Relaxed structures: Ca4Sn2S3O5

Biaxial strain was applied to Ca4Sn2S3O5 in the (001) plane. Positive strain is tensile. Indices refer to the conventional cell of the ordered crystal (Pm). The atoms and the rest of the lattice relaxed, so that the only stress is the imposed one.

Ca4Sn2S3O5 (Pm), -1% biaxial strain in the (001) plane, relaxed in HSE06 (VASP):
{"group": "Pm", "cell": {"a": 6.59, "b": 3.432, "c": 10.981, "beta": 103.72}, "sites": [["Ca", "1a", 0.0098, 0, 0.727], ["Ca", "1a", 0.0186, 0, 0.2934], ["Ca", "1a", 0.4192, 0, 0.1884], ["Ca", "1a", 0.5845, 0, 0.7891], ["O", "1a", 0.1641, 0, 0.9661], ["O", "1a", 0.3518, 0, 0.4032], ["O", "1a", 0.6772, 0, 0.5972], ["O", "1b", 0.1676, 0.5, 0.1826], ["O", "1b", 0.8461, 0.5, 0.8146], ["S", "1a", 0.7385, 0, 0.0475], ["S", "1b", 0.2872, 0.5, 0.6558], ["S", "1b", 0.72, 0.5, 0.3372], ["Sn", "1b", 0.5164, 0.5, 0.4975], ["Sn", "1b", 0.9988, 0.5, 0.0004]]}

Ca4Sn2S3O5 (Pm), -1% biaxial strain in the (001) plane, relaxed in PBEsol (VASP):
{"group": "Pm", "cell": {"a": 6.562, "b": 3.431, "c": 10.893, "beta": 103.59}, "sites": [["Ca", "1a", 0.0109, 0, 0.7282], ["Ca", "1a", 0.0189, 0, 0.2949], ["Ca", "1a", 0.4179, 0, 0.1876], ["Ca", "1a", 0.5824, 0, 0.7895], ["O", "1a", 0.1677, 0, 0.965], ["O", "1a", 0.3519, 0, 0.4016], ["O", "1a", 0.6811, 0, 0.5986], ["O", "1b", 0.169, 0.5, 0.1855], ["O", "1b", 0.8426, 0.5, 0.8125], ["S", "1a", 0.7371, 0, 0.0491], ["S", "1b", 0.2857, 0.5, 0.6561], ["S", "1b", 0.719, 0.5, 0.3331], ["Sn", "1b", 0.5182, 0.5, 0.4975], ["Sn", "1b", 0.9976, 0.5, 0.0009]]}

Ca4Sn2S3O5 (Pm), -1% biaxial strain in the (001) plane, relaxed in r2SCAN (VASP):
{"group": "Pm", "cell": {"a": 6.595, "b": 3.444, "c": 10.976, "beta": 103.75}, "sites": [["Ca", "1a", 0.0097, 0, 0.7274], ["Ca", "1a", 0.0189, 0, 0.2939], ["Ca", "1a", 0.4199, 0, 0.1882], ["Ca", "1a", 0.5825, 0, 0.7894], ["O", "1a", 0.1656, 0, 0.9653], ["O", "1a", 0.3526, 0, 0.4023], ["O", "1a", 0.6778, 0, 0.598], ["O", "1b", 0.1687, 0.5, 0.1833], ["O", "1b", 0.844, 0.5, 0.8139], ["S", "1a", 0.7383, 0, 0.0479], ["S", "1b", 0.285, 0.5, 0.6552], ["S", "1b", 0.7214, 0.5, 0.3371], ["Sn", "1b", 0.5169, 0.5, 0.4977], ["Sn", "1b", 0.9988, 0.5, 0.0004]]}

Ca4Sn2S3O5 (Pm), -0.5% biaxial strain in the (001) plane, relaxed in HSE06 (VASP):
{"group": "Pm", "cell": {"a": 6.623, "b": 3.45, "c": 10.946, "beta": 103.9}, "sites": [["Ca", "1a", 0.0112, 0, 0.7274], ["Ca", "1a", 0.0186, 0, 0.2944], ["Ca", "1a", 0.4172, 0, 0.188], ["Ca", "1a", 0.5862, 0, 0.7882], ["O", "1a", 0.1619, 0, 0.9669], ["O", "1a", 0.3525, 0, 0.4029], ["O", "1a", 0.678, 0, 0.5969], ["O", "1b", 0.1665, 0.5, 0.1835], ["O", "1b", 0.8472, 0.5, 0.814], ["S", "1a", 0.7386, 0, 0.0476], ["S", "1b", 0.2885, 0.5, 0.6559], ["S", "1b", 0.719, 0.5, 0.3363], ["Sn", "1b", 0.517, 0.5, 0.4971], ["Sn", "1b", 0.9975, 0.5, 0.0008]]}

Ca4Sn2S3O5 (Pm), -0.5% biaxial strain in the (001) plane, relaxed in PBEsol (VASP):
{"group": "Pm", "cell": {"a": 6.595, "b": 3.448, "c": 10.857, "beta": 103.77}, "sites": [["Ca", "1a", 0.0121, 0, 0.7286], ["Ca", "1a", 0.0189, 0, 0.2959], ["Ca", "1a", 0.4159, 0, 0.1872], ["Ca", "1a", 0.5842, 0, 0.7887], ["O", "1a", 0.1653, 0, 0.9657], ["O", "1a", 0.3526, 0, 0.4013], ["O", "1a", 0.6818, 0, 0.5982], ["O", "1b", 0.168, 0.5, 0.1864], ["O", "1b", 0.8436, 0.5, 0.8119], ["S", "1a", 0.7373, 0, 0.0492], ["S", "1b", 0.287, 0.5, 0.6564], ["S", "1b", 0.7181, 0.5, 0.3322], ["Sn", "1b", 0.5188, 0.5, 0.4971], ["Sn", "1b", 0.9963, 0.5, 0.0013]]}

Ca4Sn2S3O5 (Pm), -0.5% biaxial strain in the (001) plane, relaxed in r2SCAN (VASP):
{"group": "Pm", "cell": {"a": 6.629, "b": 3.461, "c": 10.941, "beta": 103.93}, "sites": [["Ca", "1a", 0.011, 0, 0.7277], ["Ca", "1a", 0.0189, 0, 0.295], ["Ca", "1a", 0.4178, 0, 0.1877], ["Ca", "1a", 0.5843, 0, 0.7886], ["O", "1a", 0.1634, 0, 0.9662], ["O", "1a", 0.3533, 0, 0.402], ["O", "1a", 0.6785, 0, 0.5976], ["O", "1b", 0.1676, 0.5, 0.1842], ["O", "1b", 0.845, 0.5, 0.8134], ["S", "1a", 0.7383, 0, 0.048], ["S", "1b", 0.2863, 0.5, 0.6555], ["S", "1b", 0.7203, 0.5, 0.3362], ["Sn", "1b", 0.5176, 0.5, 0.4972], ["Sn", "1b", 0.9976, 0.5, 0.0008]]}

Ca4Sn2S3O5 (Pm), +0.5% biaxial strain in the (001) plane, relaxed in HSE06 (VASP):
{"group": "Pm", "cell": {"a": 6.69, "b": 3.484, "c": 10.879, "beta": 104.25}, "sites": [["Ca", "1a", 0.0132, 0, 0.7282], ["Ca", "1a", 0.0188, 0, 0.2963], ["Ca", "1a", 0.4135, 0, 0.1874], ["Ca", "1a", 0.5891, 0, 0.7867], ["O", "1a", 0.158, 0, 0.9683], ["O", "1a", 0.3538, 0, 0.4023], ["O", "1a", 0.6792, 0, 0.5963], ["O", "1b", 0.1646, 0.5, 0.1851], ["O", "1b", 0.8491, 0.5, 0.813], ["S", "1a", 0.7393, 0, 0.0478], ["S", "1b", 0.2909, 0.5, 0.6562], ["S", "1b", 0.7171, 0.5, 0.3347], ["Sn", "1b", 0.5181, 0.5, 0.4963], ["Sn", "1b", 0.9954, 0.5, 0.0016]]}

Ca4Sn2S3O5 (Pm), +0.5% biaxial strain in the (001) plane, relaxed in PBEsol (VASP):
{"group": "Pm", "cell": {"a": 6.661, "b": 3.483, "c": 10.784, "beta": 104.14}, "sites": [["Ca", "1a", 0.0144, 0, 0.7294], ["Ca", "1a", 0.0193, 0, 0.2981], ["Ca", "1a", 0.4121, 0, 0.1865], ["Ca", "1a", 0.5873, 0, 0.7869], ["O", "1a", 0.161, 0, 0.9673], ["O", "1a", 0.3541, 0, 0.4006], ["O", "1a", 0.6834, 0, 0.5974], ["O", "1b", 0.1659, 0.5, 0.1883], ["O", "1b", 0.8455, 0.5, 0.8107], ["S", "1a", 0.7376, 0, 0.0496], ["S", "1b", 0.2893, 0.5, 0.6565], ["S", "1b", 0.7163, 0.5, 0.3303], ["Sn", "1b", 0.5201, 0.5, 0.4961], ["Sn", "1b", 0.9938, 0.5, 0.0022]]}

Ca4Sn2S3O5 (Pm), +0.5% biaxial strain in the (001) plane, relaxed in r2SCAN (VASP):
{"group": "Pm", "cell": {"a": 6.695, "b": 3.496, "c": 10.873, "beta": 104.29}, "sites": [["Ca", "1a", 0.013, 0, 0.7284], ["Ca", "1a", 0.0192, 0, 0.297], ["Ca", "1a", 0.4143, 0, 0.187], ["Ca", "1a", 0.5872, 0, 0.787], ["O", "1a", 0.1593, 0, 0.9675], ["O", "1a", 0.3546, 0, 0.4013], ["O", "1a", 0.6799, 0, 0.5969], ["O", "1b", 0.1658, 0.5, 0.1859], ["O", "1b", 0.8468, 0.5, 0.8123], ["S", "1a", 0.7389, 0, 0.0483], ["S", "1b", 0.2886, 0.5, 0.6557], ["S", "1b", 0.7186, 0.5, 0.3346], ["Sn", "1b", 0.5186, 0.5, 0.4964], ["Sn", "1b", 0.9953, 0.5, 0.0015]]}

Ca4Sn2S3O5 (Pm), +1% biaxial strain in the (001) plane, relaxed in HSE06 (VASP):
{"group": "Pm", "cell": {"a": 6.723, "b": 3.502, "c": 10.846, "beta": 104.41}, "sites": [["Ca", "1a", 0.0139, 0, 0.7286], ["Ca", "1a", 0.019, 0, 0.2972], ["Ca", "1a", 0.4119, 0, 0.1872], ["Ca", "1a", 0.5903, 0, 0.7861], ["O", "1a", 0.1563, 0, 0.9688], ["O", "1a", 0.3544, 0, 0.4019], ["O", "1a", 0.6796, 0, 0.596], ["O", "1b", 0.1637, 0.5, 0.1858], ["O", "1b", 0.8499, 0.5, 0.8126], ["S", "1a", 0.7399, 0, 0.0479], ["S", "1b", 0.2919, 0.5, 0.6562], ["S", "1b", 0.7162, 0.5, 0.334], ["Sn", "1b", 0.5185, 0.5, 0.496], ["Sn", "1b", 0.9945, 0.5, 0.0019]]}

Ca4Sn2S3O5 (Pm), +1% biaxial strain in the (001) plane, relaxed in PBEsol (VASP):
{"group": "Pm", "cell": {"a": 6.694, "b": 3.5, "c": 10.749, "beta": 104.32}, "sites": [["Ca", "1a", 0.0152, 0, 0.7297], ["Ca", "1a", 0.0195, 0, 0.2991], ["Ca", "1a", 0.4106, 0, 0.1862], ["Ca", "1a", 0.5886, 0, 0.7862], ["O", "1a", 0.1589, 0, 0.9679], ["O", "1a", 0.3546, 0, 0.4003], ["O", "1a", 0.684, 0, 0.5971], ["O", "1b", 0.1651, 0.5, 0.1891], ["O", "1b", 0.8463, 0.5, 0.8102], ["S", "1a", 0.7381, 0, 0.0498], ["S", "1b", 0.2904, 0.5, 0.6567], ["S", "1b", 0.7155, 0.5, 0.3295], ["Sn", "1b", 0.5205, 0.5, 0.4957], ["Sn", "1b", 0.9927, 0.5, 0.0025]]}

Ca4Sn2S3O5 (Pm), +1% biaxial strain in the (001) plane, relaxed in r2SCAN (VASP):
{"group": "Pm", "cell": {"a": 6.729, "b": 3.513, "c": 10.84, "beta": 104.48}, "sites": [["Ca", "1a", 0.0138, 0, 0.7288], ["Ca", "1a", 0.0194, 0, 0.2979], ["Ca", "1a", 0.4126, 0, 0.1867], ["Ca", "1a", 0.5886, 0, 0.7863], ["O", "1a", 0.1574, 0, 0.9682], ["O", "1a", 0.3552, 0, 0.401], ["O", "1a", 0.6805, 0, 0.5966], ["O", "1b", 0.1649, 0.5, 0.1867], ["O", "1b", 0.8476, 0.5, 0.8118], ["S", "1a", 0.7393, 0, 0.0484], ["S", "1b", 0.2897, 0.5, 0.6558], ["S", "1b", 0.7177, 0.5, 0.3338], ["Sn", "1b", 0.5191, 0.5, 0.496], ["Sn", "1b", 0.9943, 0.5, 0.0019]]}

Ca4Sn2S3O5 (Pm), +1% biaxial strain in the (001) plane, other dimensions held, relaxed in HSE06 (VASP):
{"group": "Pm", "cell": {"a": 6.723, "b": 3.502, "c": 10.918, "beta": 104.2}, "sites": [["Ca", "1a", 0.0139, 0, 0.7286], ["Ca", "1a", 0.0182, 0, 0.2958], ["Ca", "1a", 0.4122, 0, 0.1876], ["Ca", "1a", 0.5911, 0, 0.7862], ["O", "1a", 0.1565, 0, 0.9689], ["O", "1a", 0.3533, 0, 0.4023], ["O", "1a", 0.679, 0, 0.5959], ["O", "1b", 0.1635, 0.5, 0.1848], ["O", "1b", 0.851, 0.5, 0.8132], ["S", "1a", 0.7399, 0, 0.0474], ["S", "1b", 0.2931, 0.5, 0.6573], ["S", "1b", 0.7154, 0.5, 0.3342], ["Sn", "1b", 0.5177, 0.5, 0.4962], ["Sn", "1b", 0.9951, 0.5, 0.0016]]}

Ca4Sn2S3O5 (Pm), +1% biaxial strain in the (001) plane, other dimensions held, relaxed in PBEsol (VASP):
{"group": "Pm", "cell": {"a": 6.694, "b": 3.5, "c": 10.826, "beta": 104.09}, "sites": [["Ca", "1a", 0.0149, 0, 0.7297], ["Ca", "1a", 0.0187, 0, 0.2975], ["Ca", "1a", 0.411, 0, 0.1868], ["Ca", "1a", 0.5893, 0, 0.7864], ["O", "1a", 0.1592, 0, 0.968], ["O", "1a", 0.3534, 0, 0.4007], ["O", "1a", 0.6833, 0, 0.5971], ["O", "1b", 0.1649, 0.5, 0.188], ["O", "1b", 0.8474, 0.5, 0.8109], ["S", "1a", 0.7381, 0, 0.0492], ["S", "1b", 0.2917, 0.5, 0.6578], ["S", "1b", 0.7148, 0.5, 0.3299], ["Sn", "1b", 0.5197, 0.5, 0.496], ["Sn", "1b", 0.9935, 0.5, 0.0023]]}

Ca4Sn2S3O5 (Pm), +1% biaxial strain in the (001) plane, other dimensions held, relaxed in r2SCAN (VASP):
{"group": "Pm", "cell": {"a": 6.729, "b": 3.513, "c": 10.913, "beta": 104.24}, "sites": [["Ca", "1a", 0.0137, 0, 0.7288], ["Ca", "1a", 0.0186, 0, 0.2965], ["Ca", "1a", 0.4129, 0, 0.1872], ["Ca", "1a", 0.5894, 0, 0.7865], ["O", "1a", 0.1576, 0, 0.9682], ["O", "1a", 0.354, 0, 0.4014], ["O", "1a", 0.6799, 0, 0.5965], ["O", "1b", 0.1646, 0.5, 0.1857], ["O", "1b", 0.8486, 0.5, 0.8125], ["S", "1a", 0.7393, 0, 0.0479], ["S", "1b", 0.291, 0.5, 0.657], ["S", "1b", 0.7169, 0.5, 0.334], ["Sn", "1b", 0.5184, 0.5, 0.4962], ["Sn", "1b", 0.9949, 0.5, 0.0016]]}
